Relaxed structures from a DFT study of Au on Si's site in Si3N4 (P31c)

They can include metastable forms and reference structures, such as a clean host or a free molecule. Learned potentials proposed many of the starting structures, and made any amorphous part.

A periodic cell (AuN48Si35, net moment 3 μB), relaxed in HSE06:
84
Lattice="3.8763 -6.7139 5.6197 -7.7525 0 5.6197 -3.8763 -6.7139 -5.6197" pbc="T T T"
N -3.863 -6.734 -3.991
N -2.694 -8.877 -2.625
N -6.338 -6.68 -2.593
N -2.57 -4.607 -2.589
N -5.042 -9.338 -1.306
N -8.79 -6.388 -1.274
N -1.027 -6.379 -1.278
N -1.154 -2.617 -1.276
Si -3.588 -8.394 -1.208
N -3.892 -6.679 -1.208
Si -5.521 -6.117 -1.163
Si -2.559 -5.58 -1.158
N -5.633 -4.388 -1.201
Au -1.27 -10.137 -0.068
Si -6.173 -9.587 -0.012
Si -7.975 -7.255 -0.004
Si -0.212 -7.175 0.011
Si -5.231 -3.249 0.023
Si -2.312 -2.876 -0.004
N -2.749 -8.687 0.219
N -6.333 -6.736 0.219
N -2.684 -4.562 0.217
N -5.579 -9.017 1.532
N -8.781 -7.015 1.531
N -1.046 -7.011 1.522
N -5.028 -4.065 1.539
N -1.697 -2.304 1.524
Si -10.303 -7.851 1.626
Si -2.58 -7.807 1.646
Si -5.514 -7.284 1.645
Si -3.572 -4.994 1.647
Si -1.632 -0.571 1.64
Si 0.354 -11.763 1.689
N -3.898 -6.682 1.669
N -1.108 -10.89 1.797
N -0.053 -4.502 2.4
N -3.884 -11.178 2.496
N -7.734 -4.473 2.486
Si 1.508 -3.847 2.677
Si -4.102 -12.862 2.812
Si -5.232 -10.147 2.799
Si -7.975 -6.154 2.809
Si -0.24 -6.179 2.801
Si -6.174 -3.813 2.796
Si -9.068 -3.433 2.811
Si -1.363 -3.444 2.786
Si -2.342 -10.522 2.893
N -6.52 -11.298 3.027
N -2.665 -8.826 3.034
N 1.356 -6.836 3.001
N -6.335 -6.685 3.034
N -2.643 -4.589 3.03
N -6.55 -2.132 3.016
N 2.119 -4.614 4.056
N -4.987 -9.35 4.334
N -1.031 -6.39 4.343
N -5.548 -4.383 4.31
Si -6.458 -12.306 4.439
Si 2.224 -6.263 4.38
Si -5.5 -6.11 4.443
Si -7.426 -1.714 4.449
Si -3.546 -8.391 4.454
N -3.876 -6.698 4.465
Si -2.561 -5.573 4.453
N -7.569 -8.79 5.226
N -0.006 -8.94 5.305
N -3.862 -2.216 5.278
Si -6.105 -9.601 5.616
Si -0.231 -7.255 5.621
Si -5.199 -3.257 5.571
N -6.579 -11.274 5.834
N -2.62 -8.79 5.843
N 1.424 -6.746 5.825
N -2.668 -4.558 5.835
N -6.483 -2.115 5.817
N -6.318 -6.649 5.856
N -5.505 -9.036 7.133
N -5.041 -4.079 7.081
Si -5.505 -7.298 7.238
N -1.031 -6.999 7.155
Si -2.563 -7.81 7.268
N -3.885 -6.693 7.277
Si -3.578 -4.99 7.255
N -3.873 -6.741 10.068

A periodic cell (AuN48Si35, charge +3), relaxed in DD-RSH-CAM:
84
Lattice="3.8763 -6.7139 5.6197 -7.7525 0 5.6197 -3.8763 -6.7139 -5.6197" pbc="T T T"
N -3.879 -6.687 -4.013
N -2.776 -8.833 -2.678
N -6.34 -6.683 -2.567
N -2.627 -4.56 -2.582
N -5.046 -9.364 -1.269
N -1.057 -6.389 -1.289
N -1.26 -2.321 -1.262
Si -3.57 -8.438 -1.171
N -3.875 -6.718 -1.192
N -8.797 -6.431 -1.242
Si -2.597 -5.577 -1.179
N -5.583 -4.405 -1.183
Si -5.496 -6.132 -1.142
Si -6.162 -9.598 0.031
Si -7.936 -7.241 0.017
Si -0.264 -7.091 0.031
Si -5.241 -3.274 0.048
Au -2.544 -10.997 0.113
Si -2.375 -2.889 0.082
N -2.702 -8.884 0.193
N -6.305 -6.753 0.232
N -2.66 -4.571 0.22
N -1.032 -7.064 1.541
N -8.774 -6.975 1.529
N -5.025 -4.117 1.544
N -5.576 -9.045 1.569
Si -2.574 -7.934 1.61
N -3.859 -6.747 1.649
Si -3.566 -5.055 1.645
N -1.706 -2.289 1.553
Si 0.279 -11.69 1.652
N -1.163 -10.852 1.73
Si -10.299 -7.737 1.663
Si -5.489 -7.307 1.651
Si -1.626 -0.551 1.697
Si 1.252 -3.557 2.068
N -0.076 -4.488 2.431
N -3.875 -11.202 2.573
N -7.769 -4.414 2.619
Si -5.226 -10.177 2.825
Si -0.239 -6.182 2.825
Si -7.975 -6.124 2.817
Si -6.144 -3.848 2.812
Si -9.134 -3.397 2.826
Si -1.431 -3.432 2.841
Si -4.108 -12.881 2.862
Si -2.301 -10.54 2.927
N -6.514 -11.349 3.041
N -6.34 -6.665 3.012
N 1.406 -6.745 2.987
N -2.656 -4.617 3.032
N -2.666 -8.857 3.057
N -6.478 -2.167 3.068
N -8.198 -9.397 4.261
N -5.51 -4.419 4.317
N -5.003 -9.354 4.357
Si 2.272 -7.11 4.373
N -1.03 -6.371 4.36
Si -5.493 -6.142 4.421
Si -6.449 -12.332 4.466
Si -3.537 -8.409 4.464
N -3.882 -6.725 4.477
Si -2.588 -5.585 4.459
Si -7.278 -1.791 4.512
N -7.624 -8.855 5.125
N -3.839 -2.203 5.317
N -0.021 -8.922 5.355
Si -5.056 -3.336 5.554
Si -6.016 -9.708 5.656
Si -0.294 -7.248 5.658
N -6.567 -11.298 5.838
N -6.354 -6.701 5.814
N 1.408 -6.685 5.808
N -2.725 -4.563 5.839
N -2.625 -8.812 5.873
N -6.497 -2.322 5.987
N -5.577 -9.018 7.148
N -5.048 -4.152 7.091
Si -5.51 -7.276 7.19
N -1.046 -6.99 7.188
Si -2.557 -7.838 7.297
N -3.888 -6.736 7.292
Si -3.57 -5.041 7.283
N -3.807 -6.844 10.107

A periodic cell (AuN48Si35, charge +2, net moment 1 μB), relaxed in DD-RSH-CAM:
84
Lattice="3.8763 -6.7139 5.6197 -7.7525 0 5.6197 -3.8763 -6.7139 -5.6197" pbc="T T T"
N -3.868 -6.746 -4.008
N -2.681 -8.884 -2.648
N -6.353 -6.701 -2.584
N -2.563 -4.622 -2.631
N -5.026 -9.339 -1.291
N -8.815 -6.362 -1.251
N -1.011 -6.358 -1.285
N -1.163 -2.611 -1.267
Si -3.563 -8.408 -1.229
N -3.88 -6.703 -1.218
Si -5.519 -6.139 -1.168
Si -2.568 -5.583 -1.18
N -5.619 -4.402 -1.229
Au -1.056 -10.038 -0.243
Si -6.175 -9.581 -0.013
Si -7.977 -7.247 0.005
Si -5.231 -3.27 0.016
Si -2.318 -2.889 0.008
N -2.567 -8.742 0.12
Si -0.2 -6.974 0.066
N -6.332 -6.74 0.216
N -2.685 -4.575 0.196
N -5.564 -9.021 1.524
N -8.79 -6.989 1.53
N -1.053 -6.967 1.545
N -5.029 -4.094 1.528
N -1.688 -2.326 1.533
Si -10.298 -7.846 1.61
Si -2.553 -7.845 1.603
Si -5.504 -7.289 1.635
N -3.872 -6.727 1.614
Si -3.566 -5.021 1.626
Si 0.315 -11.784 1.694
Si -1.64 -0.594 1.657
N -1.125 -10.932 1.851
N -3.916 -11.197 2.516
N -7.728 -4.465 2.493
N -0.044 -4.516 2.494
Si 1.495 -3.835 2.653
Si -4.112 -12.881 2.824
Si -5.246 -10.152 2.782
Si -7.956 -6.141 2.795
Si -6.161 -3.812 2.791
Si -9.055 -3.437 2.834
Si -1.383 -3.446 2.811
Si -2.388 -10.54 2.893
Si -0.253 -6.196 2.855
N -6.555 -11.284 3.009
N -2.69 -8.844 2.996
N 1.354 -6.833 3.007
N -6.323 -6.687 3.031
N -2.634 -4.617 3.013
N -6.566 -2.138 3.004
N 2.007 -4.618 4.172
N -5.015 -9.336 4.324
N -5.537 -4.371 4.308
Si -6.487 -12.312 4.387
Si -3.536 -8.384 4.429
N -3.876 -6.703 4.447
N -1.043 -6.416 4.37
Si 2.197 -6.358 4.411
Si -5.481 -6.088 4.428
Si -2.566 -5.579 4.446
Si -7.422 -1.727 4.442
N -0.01 -8.959 5.326
N -3.864 -2.208 5.306
N -7.53 -8.662 5.526
Si -6.025 -9.574 5.649
Si -0.256 -7.287 5.648
Si -5.193 -3.254 5.574
N -6.821 -11.168 5.726
N -2.619 -8.799 5.819
N 1.403 -6.779 5.843
N -2.683 -4.552 5.814
N -6.476 -2.111 5.809
N -6.292 -6.573 5.874
N -5.045 -4.091 7.104
N -5.485 -9.025 7.153
Si -5.493 -7.268 7.245
N -1.045 -7.012 7.172
Si -3.572 -5 7.22
Si -2.569 -7.827 7.255
N -3.878 -6.696 7.267
N -3.894 -6.739 10.05

A periodic cell (AuN48Si35, net moment 1 μB), relaxed in DD-RSH-CAM:
84
Lattice="3.8763 -6.7139 5.6197 -7.7525 0 5.6197 -3.8763 -6.7139 -5.6197" pbc="T T T"
N -3.865 -6.766 -3.981
N -2.671 -8.883 -2.626
N -6.37 -6.727 -2.559
N -2.608 -4.597 -2.616
N -5.009 -9.343 -1.281
N -1.021 -6.306 -1.288
N -1.169 -2.619 -1.285
Si -3.522 -8.427 -1.19
N -3.874 -6.712 -1.189
N -8.831 -6.351 -1.229
Si -5.516 -6.149 -1.156
Si -2.571 -5.567 -1.171
N -5.632 -4.416 -1.192
Si -6.169 -9.583 -0.01
Si -7.984 -7.25 0.01
Si -0.193 -7.13 -0.034
Si -5.232 -3.275 0.028
Si -2.315 -2.875 0.006
Au -1.006 -10.032 0.078
N -2.567 -8.748 0.186
N -6.331 -6.755 0.224
N -2.698 -4.561 0.208
N -5.562 -9.021 1.533
N -8.79 -6.998 1.536
N -1.002 -7.018 1.511
N -5.027 -4.087 1.548
N -1.693 -2.319 1.536
Si -10.3 -7.861 1.629
Si -2.53 -7.838 1.628
Si -5.496 -7.287 1.644
N -3.863 -6.717 1.641
Si -3.561 -5.012 1.642
Si 0.251 -11.79 1.73
Si -1.647 -0.583 1.66
N -1.288 -11.133 1.762
N -0.024 -4.496 2.439
N -3.923 -11.201 2.542
N -7.754 -4.45 2.472
Si 1.544 -3.848 2.728
Si -4.124 -12.876 2.842
Si -5.241 -10.152 2.803
Si -0.227 -6.17 2.807
Si -7.968 -6.13 2.798
Si -6.183 -3.814 2.794
Si -9.1 -3.422 2.793
Si -1.341 -3.446 2.802
Si -2.366 -10.579 2.896
N -6.539 -11.291 3.016
N -2.648 -8.862 3.012
N 1.382 -6.779 3.009
N -6.315 -6.64 3.011
N -2.616 -4.606 3.019
N -6.569 -2.134 3.01
N 2.116 -4.592 4.135
N -4.963 -9.351 4.331
N -1.025 -6.407 4.345
N -5.547 -4.372 4.31
Si -6.519 -12.282 4.424
Si -3.517 -8.396 4.434
N -3.862 -6.703 4.445
Si 2.213 -6.24 4.425
Si -5.481 -6.097 4.432
Si -2.548 -5.579 4.447
Si -7.437 -1.716 4.447
N -7.541 -8.668 4.979
N -0.015 -8.956 5.328
N -3.863 -2.212 5.3
Si -6.136 -9.481 5.558
Si -0.239 -7.274 5.635
Si -5.202 -3.256 5.581
N -6.839 -11.137 5.783
N -2.61 -8.795 5.835
N 1.415 -6.793 5.835
N -6.297 -6.63 5.846
N -2.678 -4.555 5.822
N -6.48 -2.109 5.81
N -5.564 -9.009 7.118
N -5.042 -4.081 7.091
Si -5.505 -7.267 7.24
N -1.039 -7.008 7.169
Si -3.582 -4.989 7.24
Si -2.568 -7.817 7.261
N -3.879 -6.693 7.267
N -3.891 -6.743 10.077

A periodic cell (AuN48Si35, charge -1, net moment 2 μB), relaxed in DD-RSH-CAM:
84
Lattice="3.8763 -6.7139 5.6197 -7.7525 0 5.6197 -3.8763 -6.7139 -5.6197" pbc="T T T"
N -3.86 -6.715 -3.99
N -2.713 -8.879 -2.649
N -6.321 -6.67 -2.597
N -2.5 -4.662 -2.58
N -5.026 -9.347 -1.298
N -8.778 -6.399 -1.268
N -1.012 -6.41 -1.259
N -1.141 -2.632 -1.27
Si -3.566 -8.4 -1.205
N -3.882 -6.682 -1.203
Si -5.508 -6.12 -1.154
Si -2.534 -5.602 -1.146
N -5.657 -4.398 -1.134
Au -1.467 -10.33 0.034
Si -6.159 -9.597 -0.005
Si -7.964 -7.263 0.003
Si -0.23 -7.275 0.015
Si -2.301 -2.884 0.002
Si -5.226 -3.25 0.052
N -2.731 -8.672 0.215
N -6.317 -6.766 0.217
N -2.679 -4.567 0.22
N -5.568 -9.031 1.542
N -8.767 -7.026 1.537
N -1.048 -7.022 1.53
N -1.684 -2.303 1.527
Si -10.304 -7.839 1.621
N -5.007 -4.061 1.564
Si -1.617 -0.562 1.631
Si 0.354 -11.727 1.719
Si -2.576 -7.822 1.651
Si -5.502 -7.295 1.65
N -3.892 -6.684 1.677
Si -3.558 -5.003 1.654
N -0.982 -10.737 1.958
N -0.034 -4.511 2.416
N -3.846 -11.172 2.534
N -7.71 -4.487 2.51
Si 1.536 -3.848 2.668
Si -4.087 -12.852 2.823
Si -5.208 -10.154 2.82
Si -7.973 -6.165 2.826
Si -0.228 -6.195 2.796
Si -6.162 -3.823 2.809
Si -9.048 -3.455 2.816
Si -1.339 -3.449 2.791
Si -2.292 -10.505 2.942
N -6.481 -11.329 3.015
N 1.35 -6.878 2.99
N -6.325 -6.683 3.028
N -2.62 -4.599 3.03
N -6.545 -2.142 3.015
N -2.695 -8.821 3.053
N 2.221 -4.626 3.952
N -1.022 -6.398 4.345
Si 2.236 -6.245 4.333
N -5.546 -4.395 4.321
N -5.004 -9.354 4.358
Si -7.421 -1.717 4.446
Si -6.455 -12.313 4.452
Si -3.563 -8.397 4.472
N -3.876 -6.699 4.474
Si -5.506 -6.129 4.453
Si -2.553 -5.582 4.455
N -7.616 -8.868 5.223
N 0.002 -8.945 5.336
N -3.846 -2.222 5.282
Si -6.157 -9.627 5.628
Si -0.216 -7.255 5.624
Si -5.187 -3.253 5.564
N -6.325 -6.725 5.837
N 1.44 -6.745 5.804
N -2.664 -4.566 5.834
N -6.463 -2.102 5.806
N -6.565 -11.305 5.851
N -2.607 -8.78 5.851
N -5.493 -9.07 7.137
N -5.03 -4.077 7.052
Si -5.51 -7.338 7.233
N -1.018 -6.994 7.161
Si -2.556 -7.806 7.275
N -3.89 -6.703 7.276
Si -3.578 -4.995 7.261
N -3.866 -6.756 10.057

A periodic cell (AuN48Si35, charge -2, net moment 1 μB), relaxed in DD-RSH-CAM:
84
Lattice="3.8763 -6.7139 5.6197 -7.7525 0 5.6197 -3.8763 -6.7139 -5.6197" pbc="T T T"
N -3.851 -6.746 -4.006
N -2.718 -8.872 -2.639
N -6.351 -6.697 -2.587
N -2.535 -4.637 -2.601
N -5.029 -9.323 -1.285
N -8.786 -6.403 -1.266
N -1.032 -6.386 -1.258
N -1.146 -2.642 -1.272
Si -3.579 -8.347 -1.195
N -3.915 -6.633 -1.24
Si -5.532 -6.093 -1.169
Si -2.559 -5.575 -1.165
N -5.691 -4.375 -1.142
Au -1.615 -10.134 -0.12
Si -6.161 -9.587 0.005
Si -7.967 -7.258 0.001
Si -0.243 -7.265 0.019
Si -5.244 -3.245 0.044
Si -2.305 -2.878 0.008
N -2.792 -8.508 0.237
N -6.323 -6.75 0.219
N -2.689 -4.558 0.223
N -8.767 -7.037 1.538
N -1.05 -6.978 1.549
N -1.678 -2.309 1.534
N -5.581 -9.016 1.553
Si -10.305 -7.857 1.62
N -5.016 -4.042 1.565
Si -1.616 -0.554 1.64
Si 0.312 -11.742 1.68
Si -2.589 -7.763 1.678
Si -5.512 -7.275 1.657
N -3.917 -6.636 1.727
Si -3.563 -4.973 1.666
N -1.103 -10.964 1.876
N -3.87 -11.171 2.537
N -7.723 -4.485 2.506
N 0.007 -4.503 2.504
Si 1.591 -3.853 2.743
Si -4.102 -12.85 2.827
Si -5.216 -10.15 2.826
Si -7.989 -6.163 2.829
Si -0.216 -6.192 2.823
Si -6.173 -3.826 2.808
Si -9.071 -3.452 2.799
Si -1.316 -3.438 2.813
Si -2.291 -10.523 2.889
N -6.473 -11.336 3.016
N -2.69 -8.821 3.045
N 1.345 -6.902 3.016
N -6.341 -6.674 3.039
N -2.608 -4.584 3.039
N -6.55 -2.148 3.013
N 2.401 -4.697 3.927
Si 2.268 -6.278 4.35
N -5.544 -4.393 4.319
N -5.023 -9.341 4.357
N -1.03 -6.399 4.362
Si -6.466 -12.308 4.464
Si -3.571 -8.404 4.466
N -3.88 -6.698 4.485
Si -5.513 -6.128 4.463
Si -2.559 -5.576 4.465
Si -7.415 -1.741 4.452
N -7.662 -8.853 5.245
N -0.007 -8.946 5.34
N -3.847 -2.218 5.284
Si -6.21 -9.619 5.618
Si -0.219 -7.258 5.632
Si -5.181 -3.259 5.571
N 1.439 -6.767 5.806
N -2.675 -4.558 5.842
N -6.46 -2.126 5.808
N -6.541 -11.306 5.852
N -2.619 -8.775 5.852
N -6.336 -6.691 5.855
N -5.512 -9.06 7.127
N -5.026 -4.06 7.066
Si -5.526 -7.332 7.239
N -1.03 -6.996 7.163
Si -2.569 -7.804 7.276
N -3.901 -6.701 7.287
Si -3.589 -4.992 7.283
N -3.843 -6.792 10.073

A periodic cell (AuN48Si35, charge -3), relaxed in DD-RSH-CAM:
84
Lattice="3.8763 -6.7139 5.6197 -7.7525 0 5.6197 -3.8763 -6.7139 -5.6197" pbc="T T T"
N -3.853 -6.741 -4.02
N -2.71 -8.855 -2.647
N -6.346 -6.7 -2.597
N -2.538 -4.636 -2.618
N -5.063 -9.303 -1.31
N -8.786 -6.408 -1.272
N -1.022 -6.38 -1.264
N -1.14 -2.653 -1.284
Si -3.572 -8.384 -1.185
N -3.9 -6.647 -1.249
Si -5.514 -6.103 -1.181
Si -2.552 -5.582 -1.182
N -5.678 -4.382 -1.154
Au -2.053 -10.381 -0.082
Si -6.163 -9.585 -0.003
Si -7.962 -7.255 -0.006
Si -0.209 -7.301 -0.003
Si -5.242 -3.253 0.036
Si -2.301 -2.882 -0.005
N -6.313 -6.752 0.21
N -2.688 -4.56 0.21
N -2.908 -8.567 0.287
N -8.759 -7.034 1.53
N -1.05 -6.979 1.529
N -1.67 -2.321 1.523
N -5.597 -9.019 1.554
Si -10.303 -7.849 1.612
N -5.01 -4.046 1.558
Si -1.611 -0.565 1.631
Si 0.306 -11.727 1.651
Si -2.582 -7.777 1.67
Si -5.501 -7.279 1.653
N -3.91 -6.635 1.731
Si -3.555 -4.98 1.657
N -1.102 -10.947 1.852
N -3.863 -11.174 2.545
N -7.719 -4.485 2.496
N 0.024 -4.502 2.523
Si -4.101 -12.849 2.824
Si -5.211 -10.152 2.825
Si -7.983 -6.165 2.828
Si -0.212 -6.198 2.808
Si -6.167 -3.83 2.803
Si 1.611 -3.84 2.796
Si -9.074 -3.452 2.775
Si -1.308 -3.444 2.81
Si -2.282 -10.519 2.876
N -6.452 -11.352 2.998
N 1.339 -6.924 3.017
N -6.328 -6.662 3.034
N -2.6 -4.591 3.028
N -6.54 -2.152 3.005
N -2.674 -8.818 3.055
N 2.477 -4.718 3.903
N -5.008 -9.352 4.35
Si 2.275 -6.283 4.337
N -5.535 -4.386 4.315
N -1.029 -6.408 4.353
Si -7.41 -1.75 4.443
Si -6.477 -12.304 4.456
Si -3.572 -8.41 4.463
N -3.876 -6.7 4.484
Si -5.509 -6.122 4.472
Si -2.554 -5.581 4.457
N -7.647 -8.838 5.209
N -0.006 -8.955 5.332
N -3.85 -2.216 5.28
Si -6.259 -9.597 5.587
Si -0.216 -7.267 5.621
Si -5.18 -3.258 5.578
N -6.54 -11.309 5.837
N 1.447 -6.804 5.791
N -2.679 -4.558 5.831
N -6.46 -2.126 5.803
N -2.614 -8.779 5.85
N -6.326 -6.626 5.879
N -5.505 -9.059 7.108
N -5.019 -4.042 7.077
Si -5.528 -7.331 7.23
N -1.023 -7.001 7.156
Si -2.568 -7.804 7.271
N -3.897 -6.7 7.285
Si -3.593 -4.986 7.282
N -3.838 -6.809 10.064

A periodic cell (AuN48Si35, charge +1, net moment 2 μB), relaxed in DD-RSH-CAM:
84
Lattice="3.8763 -6.7139 5.6197 -7.7525 0 5.6197 -3.8763 -6.7139 -5.6197" pbc="T T T"
N -3.87 -6.759 -3.973
N -2.667 -8.889 -2.619
N -6.348 -6.69 -2.572
N -2.597 -4.606 -2.607
N -5.013 -9.348 -1.277
N -1.02 -6.332 -1.277
N -1.165 -2.623 -1.267
Si -3.535 -8.434 -1.195
N -3.87 -6.721 -1.179
N -8.82 -6.353 -1.228
Si -2.57 -5.578 -1.159
N -5.615 -4.415 -1.198
Si -5.511 -6.15 -1.146
Au -1.039 -10.067 0.024
Si -6.173 -9.588 -0.004
Si -7.983 -7.253 0.017
Si -0.205 -7.08 0.02
Si -5.226 -3.273 0.036
Si -2.315 -2.884 0.016
N -2.566 -8.764 0.192
N -6.332 -6.754 0.229
N -2.695 -4.569 0.215
N -5.562 -9.025 1.537
N -8.794 -6.995 1.542
N -1.018 -7.012 1.537
N -5.029 -4.096 1.55
N -1.694 -2.324 1.546
Si -10.299 -7.863 1.635
Si -2.54 -7.837 1.644
Si -5.502 -7.294 1.649
N -3.868 -6.724 1.645
Si -3.563 -5.017 1.65
Si 0.291 -11.798 1.729
N -1.247 -11.046 1.749
Si -1.646 -0.597 1.661
N -0.034 -4.504 2.446
N -3.917 -11.196 2.543
N -7.747 -4.461 2.489
Si 1.529 -3.856 2.712
Si -4.119 -12.875 2.842
Si -5.247 -10.153 2.804
Si -0.235 -6.172 2.835
Si -7.966 -6.139 2.806
Si -6.177 -3.817 2.802
Si -1.352 -3.454 2.81
Si -9.082 -3.43 2.822
Si -2.381 -10.56 2.922
N -6.542 -11.292 3.023
N -2.655 -8.857 3.027
N 1.374 -6.792 3.017
N -6.324 -6.671 3.03
N -2.622 -4.615 3.028
N -6.568 -2.14 3.019
N 2.094 -4.605 4.133
N -4.983 -9.347 4.339
N -5.548 -4.379 4.317
Si -6.508 -12.301 4.416
N -1.03 -6.411 4.363
Si 2.218 -6.265 4.424
Si -5.484 -6.1 4.438
Si -3.524 -8.391 4.452
N -3.869 -6.705 4.457
Si -2.553 -5.582 4.459
Si -7.432 -1.725 4.457
N -7.557 -8.693 5.138
N -0.01 -8.957 5.337
N -3.864 -2.213 5.307
Si -6.094 -9.524 5.605
Si -0.237 -7.276 5.646
Si -5.2 -3.26 5.586
N -6.837 -11.155 5.78
N -2.612 -8.802 5.844
N 1.419 -6.787 5.843
N -2.68 -4.558 5.83
N -6.479 -2.112 5.821
N -6.299 -6.641 5.856
N -5.545 -9.022 7.143
N -5.045 -4.09 7.095
N -1.035 -7.012 7.18
Si -3.583 -4.996 7.244
Si -2.565 -7.823 7.273
Si -5.499 -7.274 7.254
N -3.879 -6.699 7.277
N -3.887 -6.75 10.083

A periodic cell (AuN48Si35, net moment 3 μB), relaxed in DD-RSH-CAM:
84
Lattice="3.8763 -6.7139 5.6197 -7.7525 0 5.6197 -3.8763 -6.7139 -5.6197" pbc="T T T"
N -3.862 -6.736 -3.993
N -2.702 -8.88 -2.629
N -6.336 -6.672 -2.599
N -2.563 -4.616 -2.596
N -5.044 -9.337 -1.304
N -8.79 -6.39 -1.272
N -1.026 -6.378 -1.274
N -1.155 -2.617 -1.275
Si -3.592 -8.39 -1.212
N -3.894 -6.677 -1.213
Si -5.521 -6.116 -1.166
Si -2.56 -5.58 -1.161
N -5.63 -4.386 -1.2
Au -1.28 -10.128 -0.057
Si -6.175 -9.587 -0.009
Si -7.975 -7.256 0
Si -0.211 -7.174 0.014
Si -5.23 -3.249 0.026
Si -2.312 -2.876 -0.001
N -2.747 -8.669 0.211
N -6.331 -6.746 0.211
N -2.693 -4.56 0.211
N -5.577 -9.019 1.534
N -8.781 -7.014 1.533
N -1.045 -7.009 1.525
N -5.03 -4.065 1.542
N -1.696 -2.306 1.526
Si -10.302 -7.852 1.624
Si -2.582 -7.801 1.645
Si -5.513 -7.284 1.642
Si -3.574 -4.994 1.644
Si -1.63 -0.572 1.638
Si 0.355 -11.766 1.686
N -3.899 -6.68 1.665
N -1.103 -10.891 1.807
N -0.05 -4.501 2.417
N -3.884 -11.178 2.513
N -7.734 -4.473 2.502
Si 1.51 -3.849 2.685
Si -4.102 -12.862 2.815
Si -5.231 -10.148 2.803
Si -7.975 -6.152 2.812
Si -0.238 -6.178 2.804
Si -6.175 -3.814 2.799
Si -9.067 -3.435 2.814
Si -1.362 -3.445 2.789
Si -2.342 -10.522 2.898
N -6.512 -11.308 3.018
N -2.677 -8.829 3.027
N 1.362 -6.82 2.992
N -6.332 -6.674 3.026
N -2.635 -4.597 3.023
N -6.559 -2.135 3.01
N 2.123 -4.615 4.061
N -4.99 -9.349 4.338
N -1.029 -6.393 4.344
N -5.547 -4.382 4.313
Si -6.459 -12.308 4.436
Si 2.226 -6.262 4.377
Si -5.498 -6.109 4.439
Si -2.561 -5.575 4.449
Si -7.426 -1.714 4.446
Si -3.548 -8.391 4.451
N -3.876 -6.698 4.459
N -7.563 -8.784 5.228
N -0.006 -8.941 5.321
N -3.863 -2.217 5.296
Si -6.108 -9.601 5.62
Si -0.23 -7.257 5.624
Si -5.199 -3.258 5.576
N -6.597 -11.27 5.825
N -2.613 -8.784 5.836
N 1.427 -6.758 5.818
N -6.314 -6.662 5.847
N -2.678 -4.557 5.827
N -6.476 -2.109 5.811
N -5.506 -9.039 7.136
N -5.043 -4.082 7.084
Si -5.503 -7.3 7.234
N -1.03 -6.998 7.157
Si -2.563 -7.811 7.264
N -3.884 -6.695 7.27
Si -3.579 -4.992 7.251
N -3.873 -6.743 10.063

A periodic cell (AuN48Si35, charge +1), relaxed in HSE06:
84
Lattice="3.8763 -6.7139 5.6197 -7.7525 0 5.6197 -3.8763 -6.7139 -5.6197" pbc="T T T"
N -3.868 -6.762 -3.982
N -2.654 -8.881 -2.615
N -6.36 -6.72 -2.568
N -2.61 -4.592 -2.624
N -5.015 -9.345 -1.286
N -1.021 -6.318 -1.291
N -1.166 -2.618 -1.279
Si -3.54 -8.423 -1.203
N -3.878 -6.712 -1.195
N -8.818 -6.354 -1.243
Si -5.519 -6.147 -1.162
Si -2.577 -5.57 -1.178
N -5.609 -4.411 -1.245
Au -1.017 -10.039 -0.082
Si -6.174 -9.585 -0.015
Si -7.984 -7.251 0.005
Si -0.202 -7.037 0.02
Si -5.229 -3.278 0.008
Si -2.315 -2.879 0.004
N -2.555 -8.745 0.163
N -6.336 -6.736 0.226
N -2.688 -4.569 0.205
N -5.561 -9.021 1.524
N -8.794 -6.994 1.532
N -1.022 -6.988 1.534
N -5.033 -4.098 1.529
N -1.695 -2.328 1.537
Si -10.297 -7.864 1.63
Si -2.532 -7.832 1.626
Si -5.502 -7.29 1.641
N -3.867 -6.724 1.632
Si -3.563 -5.015 1.636
Si 0.282 -11.792 1.702
N -1.249 -11.049 1.683
Si -1.646 -0.601 1.664
N -0.033 -4.499 2.431
N -3.919 -11.203 2.503
N -7.745 -4.456 2.464
Si 1.525 -3.855 2.743
Si -4.117 -12.882 2.827
Si -5.242 -10.155 2.785
Si -0.236 -6.165 2.834
Si -7.964 -6.135 2.792
Si -6.173 -3.813 2.791
Si -1.356 -3.453 2.802
Si -9.083 -3.424 2.808
Si -2.372 -10.566 2.858
N -6.551 -11.279 3.021
N -2.644 -8.859 3.002
N 1.377 -6.783 3.022
N -6.325 -6.679 3.029
N -2.633 -4.606 3.023
N -6.559 -2.133 3.015
N 2.007 -4.595 4.235
N -4.973 -9.348 4.317
N -5.545 -4.375 4.312
Si -6.499 -12.299 4.406
Si -3.514 -8.395 4.427
N -3.867 -6.708 4.448
N -1.031 -6.406 4.359
Si 2.203 -6.266 4.445
Si -5.481 -6.097 4.433
Si -7.432 -1.719 4.45
Si -2.556 -5.58 4.452
N -7.536 -8.656 5.197
N -0.013 -8.959 5.305
N -3.87 -2.215 5.296
Si -6.07 -9.517 5.596
Si -0.244 -7.281 5.639
Si -5.207 -3.264 5.594
N -6.81 -11.151 5.758
N -2.619 -8.811 5.829
N -2.676 -4.557 5.826
N -6.489 -2.117 5.819
N 1.41 -6.797 5.854
N -6.296 -6.596 5.869
N -5.53 -9.007 7.135
N -5.046 -4.089 7.12
N -1.042 -7.017 7.17
Si -3.578 -4.993 7.239
Si -2.568 -7.829 7.259
Si -5.497 -7.26 7.254
N -3.874 -6.696 7.273
N -3.892 -6.737 10.078
